Relaxed structures from a DFT study of Mo on Si's site in Si2ON2 (Cmc21)

They can include metastable forms and reference structures, such as a clean host or a free molecule. Learned potentials proposed many of the starting structures, and made any amorphous part.

A periodic cell (MoN32O16Si31, charge +2), relaxed in DD-RSH-CAM:
80
Lattice="8.8846 -5.5009 0 -8.8846 -5.5009 0 0 -5.5009 -9.712" pbc="T T T"
Si -1.573 -10.196 -9.704
Si 7.119 -10.181 -9.708
O -0.146 -15.339 -9.496
O 4.474 -12.656 -9.542
O -4.47 -12.608 -9.525
O 0.001 -9.922 -9.493
N -2.569 -14.414 -8.933
N 2.547 -14.37 -8.892
N -6.898 -11.71 -8.929
N -1.984 -11.681 -8.935
N 1.98 -11.682 -8.944
N 6.88 -11.676 -8.935
N 2.469 -8.95 -8.949
N -2.452 -8.934 -8.937
Si -1.57 -11.83 -7.275
Si 1.568 -11.827 -7.277
Si -2.817 -9.076 -7.269
Si 2.861 -9.088 -7.275
Si 5.99 -9.059 -7.252
Si -1.598 -6.309 -7.274
Si -5.95 -9.06 -7.181
Si 1.562 -6.335 -7.203
O 0.005 -12.131 -7.089
O -4.4 -9.362 -7.054
O -0.005 -6.566 -7.122
O 4.421 -9.344 -7.031
N -2.473 -13.071 -6.508
N 2.486 -13.068 -6.509
N -6.898 -10.323 -6.52
N -1.937 -10.329 -6.508
N 1.954 -10.33 -6.523
N 6.898 -10.32 -6.518
N -2.451 -7.577 -6.509
N 2.469 -7.582 -6.519
Si 1.566 -10.178 -4.866
Si -5.995 -7.432 -4.851
Si 2.89 -7.418 -4.863
Si -1.581 -4.681 -4.855
Si -1.565 -10.177 -4.843
Si -2.855 -7.428 -4.849
Si 6.032 -7.426 -4.845
Si 1.563 -4.68 -4.844
O -0.002 -4.42 -4.661
O 0.01 -9.906 -4.606
O -4.433 -7.165 -4.635
O 4.453 -7.159 -4.627
N -1.963 -11.674 -4.081
N 1.971 -11.686 -4.111
N -6.427 -8.926 -4.098
N -2.463 -8.924 -4.088
N 2.486 -8.925 -4.117
N 6.437 -8.92 -4.086
N -1.978 -6.17 -4.087
N 1.978 -6.181 -4.096
Si 2.959 -9.014 -2.502
Si -7.335 -6.411 -2.497
Si -2.89 -9.055 -2.439
Si -1.583 -6.33 -2.427
Si 1.548 -6.335 -2.442
Si 7.286 -6.305 -2.421
Si -2.812 -3.575 -2.428
Si 2.858 -3.609 -2.447
O -0.002 -11.993 -2.166
O -4.461 -9.325 -2.216
O 4.482 -9.328 -2.208
O -0.009 -6.624 -2.221
N 2.058 -10.354 -1.743
N -2.049 -10.332 -1.656
N -6.458 -7.612 -1.672
N -2.481 -7.576 -1.656
N 2.44 -7.612 -1.653
N 6.463 -7.591 -1.654
N 1.977 -4.857 -1.664
N -1.962 -4.838 -1.654
Si -2.884 -7.409 0
Si 2.917 -7.342 -0.028
Si 1.558 -4.696 -0.007
Mo -7.306 -4.644 -0.028
Si -2.833 -1.956 -0.001
Si 2.898 -2.02 -0.038

A periodic cell (MoN32O16Si31, charge +1, net moment 1 μB), relaxed in DD-RSH-CAM:
80
Lattice="8.8846 -5.5009 0 -8.8846 -5.5009 0 0 -5.5009 -9.712" pbc="T T T"
Si -1.571 -10.202 -9.705
Si 1.575 -10.201 -9.709
Mo -7.363 -10.095 -9.701
O -0.217 -15.155 -9.566
O -4.468 -12.593 -9.55
O 4.51 -12.576 -9.561
O 0.006 -9.937 -9.491
N -2.634 -14.431 -8.938
N 2.643 -14.352 -8.879
N -6.899 -11.738 -8.922
N -1.984 -11.691 -8.94
N 2 -11.685 -8.939
N 6.935 -11.675 -8.946
N 2.483 -8.953 -8.946
N -2.455 -8.934 -8.938
Si -1.564 -11.838 -7.281
Si 1.578 -11.837 -7.278
Si -2.815 -9.075 -7.265
Si 2.85 -9.087 -7.27
Si 5.969 -9.064 -7.255
Si -1.581 -6.304 -7.275
Si -5.937 -9.055 -7.196
Si 1.573 -6.338 -7.236
O 0.01 -12.142 -7.099
O -0.001 -6.552 -7.067
O -4.383 -9.358 -6.994
O 4.409 -9.346 -6.993
N -2.473 -13.076 -6.513
N 2.491 -13.068 -6.498
N -6.887 -10.325 -6.528
N -1.923 -10.332 -6.517
N 1.946 -10.334 -6.522
N 6.888 -10.319 -6.521
N -2.444 -7.573 -6.514
N 2.458 -7.589 -6.511
Si 1.572 -10.187 -4.858
Si -2.857 -7.433 -4.853
Si 2.882 -7.431 -4.858
Si -1.581 -4.686 -4.859
Si 1.57 -4.689 -4.854
Si -1.561 -10.187 -4.848
Si -6.002 -7.438 -4.843
Si 6.027 -7.434 -4.85
O -0.001 -4.431 -4.673
O 0.01 -9.917 -4.606
O -4.433 -7.177 -4.632
O 4.451 -7.166 -4.639
N -1.97 -11.68 -4.089
N 1.971 -11.694 -4.11
N -6.435 -8.932 -4.094
N -2.458 -8.93 -4.096
N 2.483 -8.93 -4.111
N 6.435 -8.927 -4.088
N -1.979 -6.175 -4.087
N 1.985 -6.183 -4.09
Si 2.92 -9.05 -2.474
Si -7.329 -6.381 -2.475
Si -2.895 -9.066 -2.446
Si -1.576 -6.339 -2.427
Si 1.567 -6.341 -2.43
Si 7.286 -6.318 -2.427
Si -2.83 -3.585 -2.427
Si 2.846 -3.597 -2.438
O -0.011 -12.021 -2.191
O -4.467 -9.318 -2.236
O 4.47 -9.335 -2.216
O 0 -6.62 -2.228
N 2.012 -10.357 -1.76
N -2.077 -10.353 -1.664
N -6.464 -7.61 -1.665
N -2.469 -7.591 -1.659
N 6.468 -7.607 -1.658
N 1.979 -4.857 -1.658
N -1.967 -4.847 -1.654
N 2.456 -7.61 -1.643
Si -2.897 -7.417 -0.005
Si 2.952 -7.362 -0.01
Si 7.123 -4.659 -0.005
Si 2.882 -1.985 -0.021
Si -2.815 -1.942 -0.005

A periodic cell (MoN32O16Si31, net moment 2 μB), relaxed in DD-RSH-CAM:
80
Lattice="8.8846 -5.5009 0 -8.8846 -5.5009 0 0 -5.5009 -9.712" pbc="T T T"
Si -1.57 -10.204 -9.7
Si 1.586 -10.212 -9.707
Si 7.093 -10.136 -9.69
O -4.509 -12.562 -9.571
O 4.517 -12.555 -9.591
O 0.009 -9.956 -9.486
O -0.313 -15.075 -9.431
N 2.497 -8.969 -8.95
N 2.693 -14.357 -8.885
N -2.004 -11.693 -8.94
N 2.004 -11.694 -8.944
N 6.925 -11.668 -8.934
N -2.45 -8.929 -8.935
N 6.152 -8.93 -8.939
N 1.913 -6.274 -8.929
Si 1.586 -11.854 -7.285
Si -1.563 -11.84 -7.286
Si -2.807 -9.072 -7.259
Si 2.835 -9.088 -7.271
Si -1.571 -6.293 -7.269
Si 1.579 -6.335 -7.271
Si -5.92 -9.073 -7.23
Si 5.941 -9.059 -7.248
O 0.009 -12.151 -7.112
O -4.363 -9.358 -6.96
O -0.002 -6.529 -7.02
O 4.39 -9.345 -6.948
N -2.475 -13.071 -6.512
N 2.497 -13.086 -6.508
N -6.86 -10.337 -6.529
N -1.907 -10.331 -6.516
N 1.94 -10.347 -6.529
N 6.872 -10.311 -6.518
N -2.433 -7.57 -6.51
N 2.442 -7.596 -6.51
Si 1.588 -10.201 -4.858
Si -6.005 -7.458 -4.856
Si -2.854 -7.432 -4.853
Si 2.884 -7.445 -4.867
Si -1.572 -4.682 -4.863
Si 1.587 -4.708 -4.869
Si -1.546 -10.183 -4.845
Si 6.034 -7.425 -4.846
O 0.01 -4.446 -4.688
O 0.023 -9.915 -4.608
O -4.431 -7.191 -4.637
O 4.457 -7.163 -4.648
N -1.965 -11.67 -4.081
N 1.967 -11.719 -4.133
N -6.428 -8.951 -4.099
N -2.443 -8.924 -4.09
N 2.509 -8.944 -4.123
N 6.466 -8.913 -4.086
N -1.986 -6.167 -4.084
N 1.989 -6.199 -4.089
Si 2.931 -9.081 -2.473
Si -7.288 -6.357 -2.473
Si -2.895 -9.066 -2.442
Si 1.573 -6.36 -2.429
Si -1.579 -6.338 -2.423
Si 7.314 -6.302 -2.416
Si -2.804 -3.567 -2.427
Si 2.84 -3.604 -2.438
O -4.467 -9.332 -2.251
O 0.013 -11.993 -2.201
O 4.503 -9.288 -2.236
O -0.004 -6.629 -2.235
N 2.096 -10.387 -1.802
N -2.07 -10.343 -1.652
N -6.477 -7.633 -1.672
N -2.487 -7.583 -1.656
N 1.977 -4.871 -1.66
N -1.956 -4.842 -1.652
N 2.454 -7.626 -1.646
N 6.507 -7.599 -1.649
Mo 1.434 -10.039 -0.015
Si -2.95 -7.408 -0.004
Si 2.956 -7.39 -0.005
Si 2.823 -1.959 -0.014
Si -2.811 -1.933 -0.003

A periodic cell (MoN32O16Si31, charge -1, net moment 3 μB), relaxed in DD-RSH-CAM:
80
Lattice="8.8846 -5.5009 0 -8.8846 -5.5009 0 0 -5.5009 -9.712" pbc="T T T"
Si -2.995 -12.878 -9.7
Si -1.548 -10.189 -9.684
Si -2.827 -7.423 -9.7
O 4.486 -12.629 -9.624
O -4.545 -12.502 -9.591
Si 7.093 -10.08 -9.58
O 0.037 -9.967 -9.488
O -0.408 -15.046 -9.041
N 2.002 -11.738 -8.97
N 2.543 -9.01 -8.976
N 1.82 -6.359 -8.963
N 2.599 -14.423 -8.932
N -2.019 -11.674 -8.929
N 6.847 -11.644 -8.896
N -2.42 -8.912 -8.92
N 6.042 -8.9 -8.923
Si 1.589 -11.888 -7.311
Si -1.564 -11.825 -7.278
Si -5.972 -9.12 -7.312
Si -2.835 -9.067 -7.255
Si 2.831 -9.1 -7.286
Si 1.535 -6.351 -7.318
Si -1.602 -6.278 -7.251
Si 5.917 -9.029 -7.223
O 0.005 -12.131 -7.111
O -4.393 -9.367 -7.019
O -0.042 -6.54 -6.995
O 4.377 -9.323 -6.887
N 1.952 -10.377 -6.554
N 2.483 -13.133 -6.538
N -2.468 -13.047 -6.491
N -6.856 -10.385 -6.54
N -1.924 -10.319 -6.496
N 6.838 -10.295 -6.495
N -2.458 -7.567 -6.492
N 2.413 -7.612 -6.534
Si 1.616 -10.233 -4.878
Si -6.016 -7.51 -4.891
Si 2.896 -7.469 -4.901
Si 1.601 -4.752 -4.893
Si -1.562 -4.67 -4.859
Si -1.523 -10.158 -4.833
Si -2.864 -7.427 -4.836
Si 6.057 -7.391 -4.821
O 4.47 -7.147 -4.662
O 0.024 -4.474 -4.689
O 0.052 -9.898 -4.627
O -4.447 -7.216 -4.635
N 1.928 -11.784 -4.188
N 2.565 -8.981 -4.167
N -6.404 -9.004 -4.118
N -2.411 -8.903 -4.056
N 6.533 -8.869 -4.073
N 1.986 -6.242 -4.106
N -2.009 -6.146 -4.069
N -1.938 -11.635 -4.036
Si 3 -9.118 -2.506
Si -7.199 -6.357 -2.498
Si 2.861 -3.648 -2.453
Si -2.869 -9.049 -2.404
Si 1.579 -6.404 -2.447
Si -1.58 -6.318 -2.413
Si 7.376 -6.237 -2.363
Si -2.73 -3.512 -2.415
O -4.438 -9.365 -2.253
O 4.583 -9.177 -2.268
O -0.009 -6.642 -2.247
O 0.086 -11.868 -2.135
N 2.334 -10.478 -1.874
N -6.481 -7.693 -1.697
N 2.438 -7.678 -1.682
N 1.996 -4.915 -1.679
N -1.998 -10.278 -1.582
N 6.584 -7.554 -1.616
N -2.501 -7.548 -1.636
N -1.921 -4.812 -1.642
Mo 1.268 -10.131 -0.155
Si 2.916 -7.491 -0.021
Si 1.617 -4.748 -0.009
Si 2.797 -1.967 -0.03

A periodic cell (MoN32O16Si31, charge -2, net moment 2 μB), relaxed in DD-RSH-CAM:
80
Lattice="8.8846 -5.5009 0 -8.8846 -5.5009 0 0 -5.5009 -9.712" pbc="T T T"
Si -1.397 -15.483 -9.698
Si -2.889 -12.963 -9.693
Si 2.864 -12.973 -9.695
Si -1.58 -10.191 -9.692
Si 1.591 -10.22 -9.706
Si 2.85 -7.462 -9.705
Si -2.849 -7.386 -9.688
O 4.447 -12.657 -9.556
O -4.458 -12.656 -9.535
O 0.006 -9.942 -9.51
N 2.512 -8.997 -8.951
N 2.463 -14.359 -8.861
N -2.011 -11.678 -8.93
N 1.982 -11.695 -8.942
N 6.884 -11.635 -8.924
N 6.261 -8.966 -8.919
N -2.455 -8.919 -8.933
N 1.948 -6.308 -8.938
Si 1.577 -11.876 -7.288
Si -1.58 -11.846 -7.282
Si -6.007 -9.099 -7.282
Si -2.853 -9.073 -7.271
Si 2.845 -9.105 -7.274
Si 5.968 -9.092 -7.269
Si 1.573 -6.351 -7.323
Si -1.575 -6.305 -7.3
O -0.006 -12.124 -7.076
O 4.407 -9.359 -6.969
O -4.42 -9.35 -7.028
O -0.009 -6.57 -7.016
N -2.472 -13.092 -6.501
N 2.465 -13.114 -6.493
N -6.873 -10.376 -6.508
N 1.96 -10.372 -6.522
N -1.96 -10.342 -6.509
N 6.886 -10.328 -6.496
N -2.445 -7.583 -6.505
N 2.431 -7.619 -6.508
Si 1.595 -10.239 -4.851
Si -6.007 -7.495 -4.858
Si 2.867 -7.478 -4.868
Si 1.59 -4.74 -4.863
Si -1.56 -10.202 -4.843
Si -2.852 -7.449 -4.849
Si 6.025 -7.443 -4.839
Si -1.57 -4.696 -4.848
O 0.013 -4.453 -4.652
O 0.018 -9.961 -4.635
O -4.432 -7.217 -4.641
O 4.445 -7.189 -4.649
N 1.97 -11.76 -4.136
N -1.983 -11.684 -4.069
N -6.404 -8.99 -4.09
N 2.497 -8.974 -4.116
N -2.433 -8.935 -4.083
N 6.455 -8.927 -4.069
N -1.994 -6.179 -4.074
N 1.985 -6.228 -4.084
Si -7.272 -6.4 -2.465
Si -2.84 -9.094 -2.413
Si 2.881 -9.126 -2.442
Si 1.577 -6.377 -2.421
Si -1.59 -6.339 -2.409
Si 7.333 -6.314 -2.395
Si -2.841 -3.562 -2.405
Si 2.888 -3.636 -2.427
O -0.01 -6.585 -2.255
O 0.022 -12.145 -2.248
O -4.418 -9.407 -2.25
O 4.472 -9.329 -2.237
N 2.039 -10.431 -1.821
N -1.932 -10.323 -1.656
N -6.412 -7.66 -1.673
N -2.507 -7.577 -1.664
N 2.458 -7.633 -1.667
N 1.993 -4.885 -1.659
N 6.452 -7.579 -1.64
N -1.974 -4.836 -1.645
Mo 1.094 -10.057 -0.088
O -0.327 -8.718 -0.131

A periodic cell (MoN32O16Si31, charge -3, net moment 1 μB), relaxed in DD-RSH-CAM:
80
Lattice="8.8846 -5.5009 0 -8.8846 -5.5009 0 0 -5.5009 -9.712" pbc="T T T"
Si 2.97 -12.918 -9.703
O 4.523 -12.441 -9.668
Si -1.621 -10.246 -9.707
Si 1.569 -10.197 -9.69
Si 2.806 -7.386 -9.694
O -4.46 -12.72 -9.551
Mo 0.958 -15.216 -9.497
O -0.036 -9.978 -9.509
O 0.172 -13.751 -9.119
N -2.531 -8.985 -8.95
N 6.342 -9.04 -8.989
N -6.964 -11.714 -8.937
N -2.024 -11.733 -8.943
N 2.046 -11.654 -8.929
N -5.981 -8.86 -8.92
N 2.44 -8.933 -8.946
N -1.935 -6.274 -8.94
Si -1.55 -11.882 -7.305
Si 1.606 -11.839 -7.289
Si -5.929 -9.063 -7.296
Si -2.857 -9.112 -7.261
Si 2.85 -9.061 -7.286
Si 6.012 -9.134 -7.334
Si -1.532 -6.359 -7.301
Si 1.583 -6.288 -7.327
O 4.43 -9.331 -7.069
O 0.023 -12.021 -7.03
O 0.021 -6.596 -6.958
O -4.385 -9.351 -6.85
N -2.422 -13.153 -6.539
N 2.467 -13.087 -6.494
N -1.969 -10.388 -6.534
N 6.864 -10.391 -6.521
N -6.843 -10.325 -6.507
N 2 -10.336 -6.507
N -2.409 -7.627 -6.511
N 2.457 -7.575 -6.513
Si -1.571 -10.243 -4.871
Si -2.862 -7.497 -4.865
Si 6.031 -7.501 -4.887
Si 2.867 -7.45 -4.866
Si -1.581 -4.747 -4.875
Si 1.595 -4.698 -4.874
Si 1.594 -10.195 -4.843
Si -6.032 -7.444 -4.847
O -0.001 -9.954 -4.671
O -4.436 -7.218 -4.656
O 4.46 -7.217 -4.687
O -0.002 -4.482 -4.685
N -1.981 -11.743 -4.127
N 1.99 -11.689 -4.094
N -2.467 -8.991 -4.097
N 6.425 -8.991 -4.101
N -6.467 -8.923 -4.075
N 2.455 -8.917 -4.091
N -1.987 -6.233 -4.088
N 2.02 -6.171 -4.082
Si 7.29 -6.378 -2.45
Si -2.891 -9.153 -2.428
Si 2.81 -9.1 -2.391
Si -1.577 -6.389 -2.425
Si -7.335 -6.267 -2.404
Si 1.602 -6.329 -2.419
Si -2.887 -3.633 -2.436
Si 2.818 -3.544 -2.411
O -0.023 -12.158 -2.311
O 4.422 -9.36 -2.265
O -4.487 -9.315 -2.264
O 0.011 -6.588 -2.275
N -2.106 -10.451 -1.689
N 1.863 -10.289 -1.74
N -2.451 -7.655 -1.672
N 6.468 -7.676 -1.675
N -6.46 -7.565 -1.657
N 2.511 -7.549 -1.668
N -2.017 -4.903 -1.661
N 1.949 -4.82 -1.652
Si -2.884 -7.531 -0.001
Si 7.479 -4.75 -0.025
Si -2.849 -1.949 -0.02

A periodic cell (MoN32O16Si31, charge -4, net moment 2 μB), relaxed in DD-RSH-CAM:
80
Lattice="8.8846 -5.5009 0 -8.8846 -5.5009 0 0 -5.5009 -9.712" pbc="T T T"
Si 2.868 -12.96 -9.699
Si 1.576 -10.185 -9.706
Si 7.548 -10.22 -9.669
Si 2.84 -7.436 -9.678
O 4.435 -12.581 -9.578
O -4.432 -12.713 -9.534
O -0.016 -9.916 -9.524
N -2.428 -14.44 -8.964
N -1.987 -11.676 -8.973
N 1.957 -11.675 -8.954
N 6.867 -11.713 -8.991
N -2.507 -8.927 -8.987
N 2.545 -14.377 -8.926
N 2.494 -8.98 -8.943
N 1.991 -6.307 -8.828
O -0.332 -4.838 -8.169
Si -1.296 -6.075 -7.427
Si -1.582 -11.789 -7.308
Si 1.59 -11.821 -7.279
Si -5.994 -9.051 -7.324
Si 2.878 -9.066 -7.275
Si 6.043 -9.076 -7.314
Si -2.836 -8.966 -7.291
Si 1.59 -6.316 -7.24
O -0.005 -12.05 -7.1
O 4.458 -9.319 -7.104
O -4.401 -9.28 -7.025
O 0.078 -6.761 -6.811
N -1.955 -10.282 -6.563
N -2.39 -7.494 -6.571
N -2.463 -13.053 -6.549
N 2.447 -13.073 -6.498
N -6.824 -10.326 -6.48
N 1.998 -10.327 -6.504
N 2.541 -7.568 -6.516
N 6.794 -10.332 -6.446
Si -1.562 -10.145 -4.891
Si -2.842 -7.395 -4.943
Si 2.893 -7.4 -4.886
Si 6.029 -7.408 -4.89
Si -1.588 -4.677 -4.862
Si 1.594 -4.655 -4.867
Si 1.614 -10.205 -4.808
Si -6.034 -7.394 -4.837
O 0.019 -9.903 -4.679
O -4.43 -7.167 -4.69
O 0.001 -4.425 -4.662
O 4.464 -7.13 -4.648
N -2.034 -11.625 -4.158
N 2.52 -8.877 -4.163
N 1.981 -11.683 -4.063
N -6.438 -8.901 -4.08
N -2.442 -8.884 -4.13
N 6.447 -8.89 -4.101
N -1.989 -6.157 -4.08
N 2.002 -6.148 -4.094
O -0.089 -12.248 -2.569
Si -2.863 -9.084 -2.461
Si 2.891 -8.979 -2.496
Si 7.266 -6.299 -2.48
Si -1.576 -6.322 -2.437
Si 1.603 -6.28 -2.434
Si -2.854 -3.546 -2.448
Si 2.844 -3.502 -2.423
O -4.459 -9.272 -2.279
O 4.46 -9.314 -2.27
O 0.015 -6.551 -2.243
Si -7.452 -6.233 -2.227
N 1.906 -10.148 -1.964
N -2.07 -10.36 -1.717
N -2.444 -7.583 -1.68
N 6.404 -7.574 -1.693
N 2.524 -7.493 -1.694
N -1.981 -4.821 -1.68
N 1.963 -4.783 -1.667
N -6.437 -7.552 -1.632
Mo 1.043 -10.329 -0.18
Si -2.856 -7.482 -0.011
Si -1.602 -4.67 -0.011
Si -2.89 -1.904 -0.028

A periodic cell (MoN32O16Si31, charge -4), relaxed in DD-RSH-CAM:
80
Lattice="8.8846 -5.5009 0 -8.8846 -5.5009 0 0 -5.5009 -9.712" pbc="T T T"
Si 2.903 -12.912 -9.667
Si -1.546 -10.207 -9.701
Si 1.622 -10.171 -9.662
Si -2.86 -7.44 -9.705
Si 2.842 -7.408 -9.684
Si 7.278 -10.189 -9.65
O -4.434 -12.63 -9.546
O 4.496 -12.584 -9.451
O 0.018 -9.923 -9.468
O -0.174 -15.258 -9.26
N 2.513 -14.356 -8.968
N -6.904 -11.716 -8.957
N -1.957 -11.716 -8.96
N -2.468 -8.957 -8.95
N 6.916 -11.718 -8.918
N 2.01 -11.638 -8.88
N 6.246 -8.976 -8.948
N 2.515 -8.949 -8.884
Si -6.068 -9.039 -7.364
Si 1.611 -6.283 -7.36
Si -1.565 -11.832 -7.293
Si -2.907 -9.079 -7.29
Si 5.978 -9.089 -7.267
Si -1.536 -6.333 -7.276
Si 1.611 -11.751 -7.194
Si 2.82 -9.082 -7.18
O 0.003 -12.023 -7.075
O -4.467 -9.275 -7.052
O 4.428 -9.304 -6.96
O 0.021 -6.562 -7.023
N -2.409 -13.111 -6.524
N 2.429 -13.081 -6.478
N -2.084 -10.375 -6.533
N 6.88 -10.352 -6.505
N -6.875 -10.316 -6.525
N -2.425 -7.606 -6.505
N 2.46 -7.546 -6.489
N 2.007 -10.324 -6.367
O -0.047 -9.839 -4.951
Si -1.585 -10.182 -4.895
Si 6.071 -7.428 -4.861
Si -1.537 -4.699 -4.863
Si 1.637 -4.699 -4.876
Si -6.04 -7.432 -4.827
Si -2.859 -7.449 -4.848
Si 2.92 -7.438 -4.846
O -4.429 -7.187 -4.663
O 4.512 -7.108 -4.7
O 0.039 -4.468 -4.675
Si 1.49 -10.135 -4.448
N -1.953 -11.66 -4.093
N -6.379 -8.961 -4.078
N -2.453 -8.94 -4.08
N 2.635 -8.89 -4.059
N 6.518 -8.912 -4.092
N -1.959 -6.191 -4.079
N 2.041 -6.162 -4.077
N 1.976 -11.747 -4.016
N 0.879 -9.928 -2.611
Si -2.824 -9.133 -2.413
Si -1.514 -6.359 -2.42
Si 7.386 -6.383 -2.428
Si 1.665 -6.317 -2.408
Si -2.77 -3.57 -2.425
Si 2.891 -3.598 -2.406
O -0.041 -1.516 -2.396
O 4.577 -9.305 -2.264
Si 2.946 -9.09 -2.307
Si -7.366 -6.374 -2.302
O -4.401 -9.399 -2.236
O 0.063 -6.604 -2.245
N -2.414 -7.621 -1.656
N 2.672 -7.42 -1.66
N -1.9 -4.854 -1.662
N -1.972 -10.404 -1.632
N -6.383 -7.677 -1.626
N 6.447 -7.591 -1.639
N 1.968 -4.815 -1.632
Mo 1.385 -10.077 -0.895
Si -2.892 -7.463 -0.002

A periodic cell (MoN32O16Si31, charge -1, net moment 1 μB), relaxed in DD-RSH-CAM:
80
Lattice="8.8846 -5.5009 0 -8.8846 -5.5009 0 0 -5.5009 -9.712" pbc="T T T"
Si -1.567 -10.207 -9.703
Si 1.6 -10.23 -9.7
Si 7.088 -10.118 -9.704
Mo 1.377 -15.53 -9.605
O -4.505 -12.555 -9.59
O 4.544 -12.487 -9.6
O -0.383 -14.945 -9.484
O 0.014 -9.965 -9.484
N -2.002 -11.701 -8.945
N 2.008 -11.715 -8.944
N 6.96 -11.664 -8.944
N 2.531 -9.006 -8.948
N -2.45 -8.928 -8.937
N 6.094 -8.945 -8.947
N -6.078 -8.849 -8.881
N 1.912 -6.35 -8.913
Si 1.596 -11.868 -7.285
Si -1.556 -11.848 -7.292
Si -2.803 -9.071 -7.258
Si 2.834 -9.098 -7.26
Si 5.929 -9.065 -7.254
Si -1.552 -6.289 -7.276
Si 1.588 -6.35 -7.286
Si -5.895 -9.066 -7.24
O 0.013 -12.16 -7.114
O 0.004 -6.531 -6.981
O -4.343 -9.361 -6.902
O 4.389 -9.352 -6.915
N -2.475 -13.077 -6.52
N 2.499 -13.092 -6.495
N 1.943 -10.362 -6.521
N -6.848 -10.34 -6.542
N -1.896 -10.334 -6.527
N 6.872 -10.311 -6.524
N -2.426 -7.564 -6.517
N 2.433 -7.615 -6.493
Si -1.543 -10.193 -4.852
Si 2.877 -7.465 -4.857
Si -2.853 -7.436 -4.86
Si 6.029 -7.434 -4.852
Si -1.568 -4.686 -4.868
Si 1.595 -4.715 -4.882
Si 1.598 -10.213 -4.842
Si -6.011 -7.46 -4.843
O 4.455 -7.175 -4.654
O 0.014 -4.449 -4.7
O 0.023 -9.932 -4.616
O -4.428 -7.199 -4.636
N -1.976 -11.676 -4.091
N 1.97 -11.726 -4.117
N -6.428 -8.96 -4.099
N 2.503 -8.953 -4.107
N -2.437 -8.929 -4.101
N 6.465 -8.921 -4.089
N -1.982 -6.173 -4.087
N 1.993 -6.201 -4.093
Si -2.898 -9.077 -2.453
Si 2.899 -9.107 -2.433
Si 1.593 -6.365 -2.427
Si -7.289 -6.333 -2.437
Si -1.569 -6.347 -2.424
Si 7.312 -6.316 -2.424
Si -2.821 -3.579 -2.427
Si 2.83 -3.603 -2.436
O -4.471 -9.334 -2.268
O 0 -12.047 -2.238
O 4.495 -9.31 -2.241
O 0.007 -6.629 -2.243
N 2.055 -10.381 -1.784
N -2.092 -10.362 -1.665
N -6.479 -7.642 -1.669
N -2.482 -7.594 -1.663
N 2.5 -7.6 -1.658
N 6.501 -7.61 -1.654
N 1.976 -4.872 -1.658
N -1.954 -4.85 -1.655
Si -2.955 -7.417 -0.01
Si 2.989 -7.409 -0.004
Si 2.824 -1.974 -0.011
Si -2.803 -1.921 -0.007
